Hf2CAs (R-3m)

Hf2CAs was built from Hf2CN (R-3m; itself made from HfN by substitution) by replacing N by As.

How was it computed?
We optimised the atoms and lattice with plane-wave LDA in GPAW, keeping the symmetry. We then ran r2SCAN (VASP) on the result. For comparison we relaxed it with the machine-learned potential PET-OMAD-S and PBE (VASP).

Computing times, on virtual CPUs of a shared server
Method | k-points | One run
LDA (GPAW) | 13×13×13 | 5.3 min on 8 CPUs
PBE (VASP) | 13×13×13 | not given
r2SCAN (VASP) | 13×13×13 | not given
PET-OMAD-S | n/a | under 1 s on 1 CPU
One run is the wall time to compute the 4-atom cell from scratch, at fixed geometry with those k-points, plus any analysis of its bands, orbitals and charges, which differs between methods.

The density of states is a broadened average over interpolated bands, and can be 20% or more from the value at the Fermi level itself. The formation energy's elemental references include diamond-cubic C. The Fermi velocity is from interpolated bands, which at times puts it 10 to 20% too low.

What does the calculation predict?
Formation energy (eV/atom): LDA gives −1.004, PET-OMAD-S gives −0.994, PBE gives −0.951
Volume per atom (Å³): LDA gives 15.17, PET-OMAD-S gives 15.49, PBE gives 15.96
Bulk modulus (GPa): PET-OMAD-S gives 169
Density of states at E_F (states/eV per atom): LDA gives 0.36, r2SCAN gives 0.31, PBE gives 0.36
Mean Fermi velocity (10⁵ m/s): LDA gives 6.0, r2SCAN gives 6.7, PBE gives 6.0

It has no band gap in LDA, and the states at the Fermi level are mainly Hf d.

What is known of its stability?
At 0 K, PET-OMAD-S finds no imaginary vibration in a supercell of 16 atoms.

Where are the atoms?
data_Hf2CAs
_symmetry_space_group_name_H-M 'R-3m'
_symmetry_Int_Tables_number 166
_cell_length_a 3.398
_cell_length_b 3.398
_cell_length_c 18.195
_cell_angle_alpha 90
_cell_angle_beta 90
_cell_angle_gamma 120
loop_
_atom_site_label
_atom_site_fract_x
_atom_site_fract_y
_atom_site_fract_z
C1 0 0 0
As1 0 0 0.5
Hf1 0 0 0.2668